Crystal record: YTeCl (P63mc)

This crystal was modelled from BiTeCl (P63mc) by replacing Bi by Y.

How was it computed?
VASP relaxed the cell in PBE+D3(BJ), with PBE PAW potentials (Cl, Y_sv, Te), a 450 eV cutoff, Gaussian smearing of 0.02 eV, at least 30 steps in each loop of a response to a field. That geometry also served for G0W0@PBEsol (VASP). A copy was also relaxed with r2SCAN+rVV10 (VASP).

Computing times, on virtual CPUs of a shared server
Method | k-points | One run
PBE+D3(BJ) (VASP) | 7×7×2 | not given
r2SCAN+rVV10 (VASP) | 7×7×2 | not given
PBE0@PBE (GPAW) | 4×4×1 | 26 s on 2 CPUs
G0W0@PBEsol (VASP) | 3×3×1 | not given
One run is the wall time to compute the 6-atom cell from scratch, at fixed geometry with those k-points, plus any analysis of its bands, orbitals and charges, which differs between methods.

The G0W0@PBEsol k-mesh misses a band edge, which was reached by a step of 0.18 eV along the PBE+D3(BJ) bands. Spin-orbit coupling is left out of the properties listed below, though the crystal holds Te.

Where are the atoms?
The crystal is hexagonal (P63mc). Its primitive cell in extended XYZ format, in Å:
6
Lattice="4.2336 0 0 -2.1168 3.6664 0 0 0 11.7017" pbc="T T T"
Cl 0 0 0.167
Cl 0 0 6.018
Te 2.117 1.222 3.223
Te 0 2.444 9.074
Y 0 2.444 1.502
Y 2.117 1.222 7.353

What does the calculation predict?
Method | Band gap (eV) | Formation energy (eV/atom) | Volume per atom (Å³) | Mean static permittivity
PBE+D3(BJ) | 1.40 | −1.760 | 30.27 | 13.2
G0W0@PBEsol | 2.38 | n/a | n/a | n/a
r2SCAN+rVV10 | 1.84 | n/a | 31.03 | n/a

In PBE+D3(BJ) the gap is indirect; the valence edge is mainly Te p and Y d; the conduction edge is mainly Y d. The machine-learned potential PET-MAD-S 1.6+D3(BJ) has no result, as it relaxes the crystal to another structure.

What is known of its stability?
At 0 K, PBE+D3(BJ) finds no imaginary vibration at the zone centre.